Relaxed structures: Ba3SrTa2O9

In Ba3SrTa2O9, a fraction x of the Ba atoms was replaced by Ca. Every composition used one cell of 30 atoms with 6 of these sites, and the atoms and the lattice relaxed.

Ba5CaSr2Ta4O18 (P-6), unstable to distortion according to a learned potential, relaxed in PBEsol:
{"group": "P-6", "cell": {"a": 5.993, "c": 15.485}, "sites": [["Ba", "1b", 0, 0, 0.5], ["Ba", "2h", "1/3", "2/3", 0.126], ["Ba", "2i", "2/3", "1/3", 0.3723], ["Ca", "1a", 0, 0, 0], ["O", "3j", 0.4301, 0.0524, 0], ["O", "3k", 0.0411, 0.5673, 0.5], ["O", "6l", 0.1107, 0.3503, 0.3494], ["O", "6l", 0.3528, 0.2517, 0.1495], ["Sr", "2g", 0, 0, 0.2485], ["Ta", "2h", "1/3", "2/3", 0.4047], ["Ta", "2i", "2/3", "1/3", 0.0948]]}

Ba3Ca3Sr2Ta4O18 (P-6), relaxed in PBEsol:
{"group": "P-6", "cell": {"a": 5.837, "c": 15.698}, "sites": [["Ba", "1b", 0, 0, 0.5], ["Ba", "2h", "1/3", "2/3", 0.1241], ["Ca", "1a", 0, 0, 0], ["Ca", "2i", "2/3", "1/3", 0.3962], ["O", "3j", 0.4343, 0.0429, 0], ["O", "3k", 0.0346, 0.5736, 0.5], ["O", "6l", 0.0571, 0.36, 0.352], ["O", "6l", 0.3412, 0.2341, 0.1474], ["Sr", "2g", 0, 0, 0.2517], ["Ta", "2h", "1/3", "2/3", 0.4037], ["Ta", "2i", "2/3", "1/3", 0.0939]]}

Ba3Ca3Sr2Ta4O18 (P-6), relaxed in r2SCAN+D3(BJ):
{"group": "P-6", "cell": {"a": 5.858, "c": 15.65}, "sites": [["Ba", "1b", 0, 0, 0.5], ["Ba", "2h", "1/3", "2/3", 0.1266], ["Ca", "1a", 0, 0, 0], ["Ca", "2i", "2/3", "1/3", 0.3951], ["O", "3j", 0.4367, 0.0436, 0], ["O", "3k", 0.0354, 0.5729, 0.5], ["O", "6l", 0.0587, 0.3622, 0.3512], ["O", "6l", 0.3423, 0.2313, 0.1478], ["Sr", "2g", 0, 0, 0.2517], ["Ta", "2h", "1/3", "2/3", 0.4032], ["Ta", "2i", "2/3", "1/3", 0.0941]]}

BaCa5Sr2Ta4O18 (P-6), relaxed in PBEsol:
{"group": "P-6", "cell": {"a": 5.698, "c": 15.791}, "sites": [["Ba", "1b", 0, 0, 0.5], ["Ca", "1a", 0, 0, 0], ["Ca", "2h", "1/3", "2/3", 0.1], ["Ca", "2i", "2/3", "1/3", 0.3977], ["O", "3j", 0.4243, 0.0356, 0], ["O", "3k", 0.0297, 0.5626, 0.5], ["O", "6l", 0.0558, 0.3506, 0.3521], ["O", "6l", 0.3505, 0.2987, 0.1448], ["Sr", "2g", 0, 0, 0.248], ["Ta", "2h", "1/3", "2/3", 0.4034], ["Ta", "2i", "2/3", "1/3", 0.0951]]}

Ca3SrTa2O9 (P63/m), unstable to distortion according to a learned potential, relaxed in PBEsol:
{"group": "P6_3/m", "cell": {"a": 5.65, "c": 15.792}, "sites": [["Ca", "2a", 0, 0, 0.25], ["Ca", "4f", "1/3", "2/3", 0.1502], ["O", "6h", 0.0338, 0.6089, 0.75], ["O", "12i", 0.0513, 0.3481, 0.6046], ["Sr", "2b", 0, 0, 0], ["Ta", "4f", "1/3", "2/3", 0.6547]]}

Ca3SrTa2O9 (P63/m), unstable to distortion according to a learned potential, relaxed in r2SCAN+D3(BJ):
{"group": "P6_3/m", "cell": {"a": 5.663, "c": 15.754}, "sites": [["Ca", "2a", 0, 0, 0.25], ["Ca", "4f", "1/3", "2/3", 0.1497], ["O", "6h", 0.0345, 0.6088, 0.75], ["O", "12i", 0.0525, 0.3491, 0.6044], ["Sr", "2b", 0, 0, 0], ["Ta", "4f", "1/3", "2/3", 0.6542]]}
